Relaxed structures: Zr2Ta3C5

The amount of O in Zr2Ta3C5 was varied, by putting it in place of one C atom (site 3 of 3) in cells of 30 and 10 atoms. In each cell the atoms and the lattice relaxed.

Zr2Ta3C5 (R-3m), relaxed in r2SCAN:
{"group": "R-3m", "cell": {"a": 3.216, "c": 39.537}, "sites": [["C", "3a", 0, 0, 0], ["C", "6c", 0, 0, 0.1985], ["C", "6c", 0, 0, 0.3971], ["Ta", "3b", 0, 0, 0.5], ["Ta", "6c", 0, 0, 0.3012], ["Zr", "6c", 0, 0, 0.0995]]}

Zr2Ta3C5 (R-3m), relaxed in PBEsol:
{"group": "R-3m", "cell": {"a": 3.195, "c": 39.288}, "sites": [["C", "3a", 0, 0, 0], ["C", "6c", 0, 0, 0.1985], ["C", "6c", 0, 0, 0.3972], ["Ta", "3b", 0, 0, 0.5], ["Ta", "6c", 0, 0, 0.3011], ["Zr", "6c", 0, 0, 0.0995]]}

Zr2Ta3C5 (R-3m), relaxed in HSE06:
{"group": "R-3m", "cell": {"a": 3.205, "c": 39.355}, "sites": [["C", "3a", 0, 0, 0], ["C", "6c", 0, 0, 0.1985], ["C", "6c", 0, 0, 0.3972], ["Ta", "3b", 0, 0, 0.5], ["Ta", "6c", 0, 0, 0.3012], ["Zr", "6c", 0, 0, 0.0995]]}

Zr2Ta3C5 (R-3m), relaxed in HSE12s:
{"group": "R-3m", "cell": {"a": 3.202, "c": 39.317}, "sites": [["C", "3a", 0, 0, 0], ["C", "6c", 0, 0, 0.1985], ["C", "6c", 0, 0, 0.3972], ["Ta", "3b", 0, 0, 0.5], ["Ta", "6c", 0, 0, 0.3012], ["Zr", "6c", 0, 0, 0.0994]]}

O substituting for C (site 3 of 3) in Zr2Ta3C5 (R-3m), 6.67% O, relaxed in r2SCAN:
{"group": "C2/m", "cell": {"a": 5.59, "b": 9.676, "c": 13.313, "beta": 98.02}, "sites": [["C", "4g", 0, 0.3333, 0], ["C", "4i", 0.1041, 0.5, 0.8099], ["C", "4i", 0.1978, 0, 0.5952], ["C", "8j", 0.1031, 0.1665, 0.8099], ["C", "8j", 0.1989, 0.3335, 0.5955], ["O", "2a", 0, 0, 0], ["Ta", "2d", 0, 0.5, 0.5], ["Ta", "4h", 0, 0.164, 0.5], ["Ta", "4i", 0.1692, 0.5, 0.0988], ["Ta", "8j", 0.2145, 0.1817, 0.0989], ["Zr", "4i", 0.0974, 0, 0.2938], ["Zr", "8j", 0.1014, 0.3335, 0.3036]]}

O substituting for C (site 3 of 3) in Zr2Ta3C5 (R-3m), 6.67% O, relaxed in PBEsol:
{"group": "C2/m", "cell": {"a": 5.552, "b": 9.609, "c": 13.228, "beta": 98.02}, "sites": [["C", "4g", 0, 0.3333, 0], ["C", "4i", 0.1044, 0.5, 0.8093], ["C", "4i", 0.198, 0, 0.5953], ["C", "8j", 0.1026, 0.1662, 0.8093], ["C", "8j", 0.1988, 0.3335, 0.5955], ["O", "2a", 0, 0, 0], ["Ta", "2d", 0, 0.5, 0.5], ["Ta", "4h", 0, 0.1647, 0.5], ["Ta", "4i", 0.1717, 0.5, 0.099], ["Ta", "8j", 0.2135, 0.1805, 0.0991], ["Zr", "4i", 0.0978, 0, 0.2947], ["Zr", "8j", 0.1011, 0.3335, 0.3029]]}

O substituting for C (site 3 of 3) in Zr2Ta3C5 (R-3m), 6.67% O, relaxed in HSE06:
{"group": "C2/m", "cell": {"a": 5.572, "b": 9.643, "c": 13.255, "beta": 98.01}, "sites": [["C", "4g", 0, 0.3332, 0], ["C", "4i", 0.1037, 0.5, 0.8094], ["C", "4i", 0.1978, 0, 0.5957], ["C", "8j", 0.1031, 0.1666, 0.8095], ["C", "8j", 0.1992, 0.3336, 0.5959], ["O", "2a", 0, 0, 0], ["Ta", "2d", 0, 0.5, 0.5], ["Ta", "4h", 0, 0.1637, 0.5], ["Ta", "4i", 0.1693, 0.5, 0.0984], ["Ta", "8j", 0.2144, 0.1816, 0.0987], ["Zr", "4i", 0.0974, 0, 0.2942], ["Zr", "8j", 0.1015, 0.3336, 0.3039]]}

O substituting for C (site 3 of 3) in Zr2Ta3C5 (R-3m), 6.67% O, relaxed in HSE12s:
{"group": "C2/m", "cell": {"a": 5.564, "b": 9.629, "c": 13.245, "beta": 98.02}, "sites": [["C", "4g", 0, 0.3333, 0], ["C", "4i", 0.1037, 0.5, 0.8095], ["C", "4i", 0.1978, 0, 0.5956], ["C", "8j", 0.1031, 0.1666, 0.8095], ["C", "8j", 0.1991, 0.3335, 0.5958], ["O", "2a", 0, 0, 0], ["Ta", "2d", 0, 0.5, 0.5], ["Ta", "4h", 0, 0.1639, 0.5], ["Ta", "4i", 0.1696, 0.5, 0.0985], ["Ta", "8j", 0.2142, 0.1815, 0.0987], ["Zr", "4i", 0.0974, 0, 0.2941], ["Zr", "8j", 0.1014, 0.3335, 0.3036]]}

O substituting for C (site 3 of 3) in Zr2Ta3C5 (R-3m), 20% O, relaxed in r2SCAN (doubtful):
10
Lattice="-3.2186 0 0 1.6093 -2.7874 0 1.6093 0.9291 13.2441" pbc="T T T"
O 0 0 0
Ta 0 -1.858 1.441
C -1.609 -0.929 2.506
Zr 0 0 3.952
C 0 -1.858 5.38
Ta 1.609 -0.929 6.622
C 0 0 7.864
Zr 0 -1.858 9.292
C 1.609 -0.929 10.738
Ta 0 0 11.803

O substituting for C (site 3 of 3) in Zr2Ta3C5 (R-3m), 20% O, relaxed in PBEsol:
10
Lattice="-3.1997 0 0 1.5998 -2.771 0 1.5998 0.9237 13.1206" pbc="T T T"
O 0 0 0
Ta 0 -1.847 1.4
C -1.6 -0.924 2.489
Zr 0 0 3.912
C 0 -1.847 5.321
Ta 1.6 -0.924 6.56
C 0 0 7.8
Zr 0 -1.847 9.208
C 1.6 -0.924 10.631
Ta 0 0 11.72

O substituting for C (site 3 of 3) in Zr2Ta3C5 (R-3m), 20% O, relaxed in HSE06:
10
Lattice="-3.211 0 0 1.6055 -2.7808 0 1.6055 0.9269 13.1523" pbc="T T T"
O 0 0 0
Ta 0 -1.854 1.425
C -1.606 -0.927 2.492
Zr 0 0 3.916
C 0 -1.854 5.338
Ta 1.606 -0.927 6.576
C 0 0 7.814
Zr 0 -1.854 9.237
C 1.606 -0.927 10.661
Ta 0 0 11.727

O substituting for C (site 3 of 3) in Zr2Ta3C5 (R-3m), 20% O, relaxed in HSE12s:
10
Lattice="-3.2068 0 0 1.6034 -2.7772 0 1.6034 0.9257 13.1229" pbc="T T T"
O 0 0 0
Ta 0 -1.851 1.414
C -1.603 -0.926 2.481
Zr 0 0 3.904
C 0 -1.851 5.324
Ta 1.603 -0.926 6.561
C 0 0 7.799
Zr 0 -1.851 9.218
C 1.603 -0.926 10.642
Ta 0 0 11.709
